Relaxed structures: Bi2Se3

In Bi2Se3, every Se atom was replaced by S or Te. Each began in the structure of Bi2Se3, and the atoms and the lattice relaxed within its symmetry.

Bi2Se3 (R-3m), relaxed in PBE+D3(BJ) (VASP):
{"group": "R-3m", "cell": {"a": 4.145, "c": 28.423}, "sites": [["Bi", "6c", 0, 0, 0.4009], ["Se", "3a", 0, 0, 0], ["Se", "6c", 0, 0, 0.2104]]}

Bi2Se3 (R-3m), relaxed in PBEsol+D3(BJ) (GPAW):
{"group": "R-3m", "cell": {"a": 4.08, "c": 27.613}, "sites": [["Bi", "6c", 0, 0, 0.4019], ["Se", "3a", 0, 0, 0], ["Se", "6c", 0, 0, 0.2076]]}

Bi2Se3 (R-3m), relaxed in revPBE+D3(BJ) (CP2K):
{"group": "R-3m", "cell": {"a": 4.128, "c": 27.869}, "sites": [["Bi", "6c", 0, 0, 0.4016], ["Se", "3a", 0, 0, 0], ["Se", "6c", 0, 0, 0.2084]]}

Bi2S3 (R-3m), relaxed in PBE+D3(BJ) (VASP):
{"group": "R-3m", "cell": {"a": 4.012, "c": 27.387}, "sites": [["Bi", "6c", 0, 0, 0.401], ["S", "3a", 0, 0, 0], ["S", "6c", 0, 0, 0.2129]]}

Bi2S3 (R-3m), relaxed in PBEsol+D3(BJ) (GPAW):
{"group": "R-3m", "cell": {"a": 3.956, "c": 26.537}, "sites": [["Bi", "6c", 0, 0, 0.4022], ["S", "3a", 0, 0, 0], ["S", "6c", 0, 0, 0.2096]]}

Bi2Te3 (R-3m), relaxed in PBE+D3(BJ) (VASP):
{"group": "R-3m", "cell": {"a": 4.387, "c": 30.259}, "sites": [["Bi", "6c", 0, 0, 0.4002], ["Te", "3a", 0, 0, 0], ["Te", "6c", 0, 0, 0.2092]]}

Bi2Te3 (R-3m), relaxed in PBEsol+D3(BJ) (GPAW):
{"group": "R-3m", "cell": {"a": 4.309, "c": 29.548}, "sites": [["Bi", "6c", 0, 0, 0.4008], ["Te", "3a", 0, 0, 0], ["Te", "6c", 0, 0, 0.2071]]}

Bi2Te3 (R-3m), relaxed in r2SCAN+D4 (VASP):
{"group": "R-3m", "cell": {"a": 4.4, "c": 31.564}, "sites": [["Bi", "6c", 0, 0, 0.398], ["Te", "3a", 0, 0, 0], ["Te", "6c", 0, 0, 0.2144]]}

Bi2Te3 (R-3m), relaxed in revPBE+D3(BJ) (CP2K):
{"group": "R-3m", "cell": {"a": 4.363, "c": 30.028}, "sites": [["Bi", "6c", 0, 0, 0.4], ["Te", "3a", 0, 0, 0], ["Te", "6c", 0, 0, 0.2084]]}

Bi2S3 (R-3m), held on the lattice of Bi2Se3, relaxed in PBE+D3(BJ) (VASP):
{"group": "R-3m", "cell": {"a": 4.145, "c": 28.423}, "sites": [["Bi", "6c", 0, 0, 0.3977], ["S", "3a", 0, 0, 0], ["S", "6c", 0, 0, 0.2202]]}

Bi2S3 (R-3m), held on the lattice of Bi2Se3, relaxed in PBEsol+D3(BJ) (GPAW):
{"group": "R-3m", "cell": {"a": 4.08, "c": 27.615}, "sites": [["Bi", "6c", 0, 0, 0.3991], ["S", "3a", 0, 0, 0], ["S", "6c", 0, 0, 0.2168]]}
